Relaxed structures: MoO3

In MoO3, one O atom in 24 (next to 2 Mo) was replaced by N or As. All runs used one cell of 32 atoms, in which the atoms and the lattice relaxed.

MoO3 (Pnna), relaxed in HSE06:
{"group": "Pnna", "cell": {"a": 5.638, "b": 7.204, "c": 5.574}, "sites": [["Mo", "4d", 0.1628, 0.75, 0.25], ["O", "4c", 0.25, 0, 0.2784], ["O", "8e", 0.0263, 0.234, 0.9882]]}

N substituting for O (next to 2 Mo) in MoO3 (Pnna), 1 in 24, spin-polarized, relaxed in HSE06:
32
Lattice="5.6201 5.6131 0.0023 -5.6201 5.6131 -0.0023 0.0016 -5.6131 7.2573" pbc="T T T"
O 1.255 4.132 0.013
O -1.576 4.283 0.003
O 4.066 4.266 0.027
Mo 5.118 5.614 0.039
O 1.235 9.745 0.024
O -2.81 2.777 1.806
O 2.81 2.769 1.808
O -0.013 5.649 1.764
O 0.013 0.035 1.85
O -1.254 -1.481 3.601
Mo 0.508 0.001 3.637
O -4.074 1.354 3.633
Mo -2.319 2.811 3.621
Mo 3.302 2.8 3.623
O -1.234 4.131 3.59
O -4.044 4.283 3.609
O 1.555 4.266 3.589
Mo 0.503 5.614 3.577
O -1.243 7.085 3.637
O 1.567 1.339 3.666
O -1.263 1.472 3.654
O 0.001 -0.039 5.436
O -2.811 2.841 5.434
O 2.813 2.841 5.437
N 0.001 5.584 5.436
O 1.245 -4.141 7.234
Mo -0.506 0.001 7.234
O -1.565 1.339 7.206
O 4.077 1.354 7.239
O 1.266 1.472 7.218
Mo 2.32 -2.813 7.251
Mo 2.322 2.811 7.251

N substituting for O (next to 2 Mo) in MoO3 (Pnna), 1 in 24, spin-polarized, relaxed in PBEsol:
32
Lattice="5.5543 5.5201 -0.0044 -5.5543 5.5201 0.0044 -0.0057 -5.5201 7.3019" pbc="T T T"
Mo 5.103 5.518 0.013
O 1.263 4.115 0.129
O 4.044 4.135 0.117
O -1.529 4.157 0.132
O 1.249 9.64 0.126
O -2.779 2.568 1.82
O 2.776 2.565 1.816
O -0.008 5.725 1.779
O 0.005 0.205 1.858
O -1.252 4.12 3.51
O 1.508 4.135 3.515
O 4.289 4.115 3.503
O -4.029 4.157 3.509
Mo -2.339 2.765 3.647
Mo 3.22 2.757 3.642
Mo 0.449 5.518 3.619
Mo 0.454 -0.003 3.653
O -4.003 1.341 3.774
O 1.565 1.324 3.805
O -1.231 1.44 3.798
O -1.212 6.953 3.774
O -0.004 -0.206 5.469
O -2.795 2.949 5.47
O 2.786 2.949 5.468
N -0.004 5.364 5.469
O -1.574 1.324 7.133
O 1.222 1.44 7.14
O 1.204 -4.088 7.164
O 3.994 1.341 7.165
Mo 2.326 -2.764 7.292
Mo -0.463 -0.003 7.285
Mo 2.33 2.765 7.292

N substituting for O (next to 2 Mo) in MoO3 (Pnna), 1 in 24, spin-polarized, relaxed in r2SCAN:
32
Lattice="5.5671 5.4624 -0.0598 -5.5671 5.4624 0.0598 -0.0786 -5.4624 7.2102" pbc="T T T"
Mo 5.088 5.436 -0.019
O 1.414 4.208 0.225
O -1.356 9.416 0.237
O -1.381 3.977 0.252
O -4.166 4.206 0.291
O -0.007 0.378 1.84
O -2.803 2.38 1.825
O 2.764 2.379 1.765
O -0.032 5.84 1.75
O 4.114 4.208 3.305
O -4.226 3.977 3.399
O 1.316 3.953 3.354
O -1.44 4.206 3.359
Mo 0.44 5.436 3.55
Mo 0.446 -0.03 3.608
Mo -2.358 2.761 3.623
Mo 3.22 2.753 3.568
O 4.47 1.58 3.792
O 1.687 1.144 3.854
O -3.897 1.165 3.854
O -1.124 1.583 3.876
O -0.059 -0.329 5.4
O -2.856 3.044 5.432
O 2.738 3.044 5.369
N -0.059 5.192 5.4
O 0.979 -3.882 6.949
O -1.804 1.144 6.947
O 3.779 1.165 6.947
O 1.006 1.583 6.925
Mo 2.23 -2.709 7.173
Mo -0.563 -0.03 7.193
Mo 2.24 2.761 7.178
